Sc3AlO6 (Cmc21)

The starting structure is a calculated one from the Alexandria database (agm003570915).

Structure relaxed by HSE06 in our DFT code. Relaxed separately: the machine-learned potential MACE-MPA-0 and PBEsol (our DFT code).

Computing times, on virtual CPUs of a shared Intel Xeon server
Method | k-points | One run
HSE06 (our DFT code) | 3×3×4 | 97 s on 2 CPUs
PBEsol (our DFT code) | 3×3×4 | 34 s on 1 CPU
r2SCAN (our DFT code) | 3×3×4 | 80 s on 1 CPU
mBEEF (VASP) | 3×3×4 | not given
r2SCAN+rVV10 (our DFT code) | 3×3×4 | 58 s on 1 CPU
DD-r2SCANH (our DFT code) | 2×2×2 | 2.4 min on 1 CPU
MACE-MPA-0 | n/a | under 1 s on 1 CPU
One run is the wall time to compute the 20-atom cell from scratch, at fixed geometry with those k-points, plus any analysis of its bands, orbitals and charges, which differs between methods. One run of DD-r2SCANH (our DFT code) leaves out the run for its permittivity.

The crystal is orthorhombic, Cmc21 (No. 36), with a = 8.256 Å, b = 10.392 Å, c = 5.055 Å. Its sites are O 4a (0, 0.7129, 0.259), 4a (0, 0.4566, 0.267), 8b (0.159, 0.2302, 0.237), 8b (0.162, 0.0224, 0.722); Al 4a (0, 0.3026, 0.414); Sc 4a (0, 0.1002, 0.000), 8b (0.308, 0.1040, 0.445). Sc has 7 O at 2.03 to 2.38 Å; Al has 4 O at 1.75 to 1.76 Å.

At 0 K, PBEsol finds no imaginary vibration at the zone centre.

Property | HSE06 | MACE-MPA-0 | PBEsol
Formation energy (eV/atom) | −3.530 | −3.498 | −3.434
Mean static permittivity | n/a | n/a | 17.0
Bulk modulus (GPa) | n/a | 153 | 173
Mean electronic permittivity | n/a | n/a | 4.56
Shear modulus (GPa) | n/a | 36 | 75